Trigonal YSc2AlN4 from first principles

The starting structure is that of ScN (Fm-3m), with 1/4 of the Sc replaced by Y and 1/4 of the Sc replaced by Al in one ordered arrangement.

Quantum ESPRESSO relaxed the cell in LDA, with GBRV 1.5 ultrasoft LDA pseudopotentials, cutoffs of 40 Ry for the orbitals and 320 Ry for the density, and Gaussian smearing of 0.02 eV. A copy was also relaxed with the machine-learned potential PET-MAD-S 1.6.

Computing times, on virtual CPUs of a shared server
Method | k-points | One run
LDA (Quantum ESPRESSO) | 8×8×8 | 2.1 min on 2 CPUs
PET-MAD-S 1.6 | n/a | under 1 s on 1 CPU
One run is the wall time to compute the 8-atom cell from scratch, at fixed geometry with those k-points, plus any analysis of its bands, orbitals and charges, which differs between methods.

Band gap (eV): LDA gives 0.04
Formation energy (eV/atom): LDA gives −1.972, PET-MAD-S 1.6 gives −1.865
Volume per atom (Å³): LDA gives 10.95, PET-MAD-S 1.6 gives 11.32
Bulk modulus (GPa): LDA gives 219, PET-MAD-S 1.6 gives 191
Shear modulus (GPa): LDA gives 142, PET-MAD-S 1.6 gives 135
Highest TO phonon at Γ (cm⁻¹): LDA gives 676, PET-MAD-S 1.6 gives 703

At 0 K, LDA finds no imaginary vibration at the zone centre.

The crystal is trigonal (R3m). Its primitive cell in POSCAR format:
YSc2AlN4
1.0
1.5743 2.7268 0
-1.5743 2.7268 0
0 -1.8179 10.2018
N Al Sc Y
4 1 2 1
Direct
0.6165 0.6165 0.8494
0.8775 0.8775 0.6325
0.1277 0.1277 0.3831
0.3777 0.3777 0.1332
0.2474 0.2474 0.7423
0.5031 0.5031 0.5093
0.753 0.753 0.259
0.9971 0.9971 0.9912

Y has 6 N at 2.32 Å; Sc has 6 N at 2.21 to 2.23 Å; Al has 6 N at 2.12 to 2.14 Å.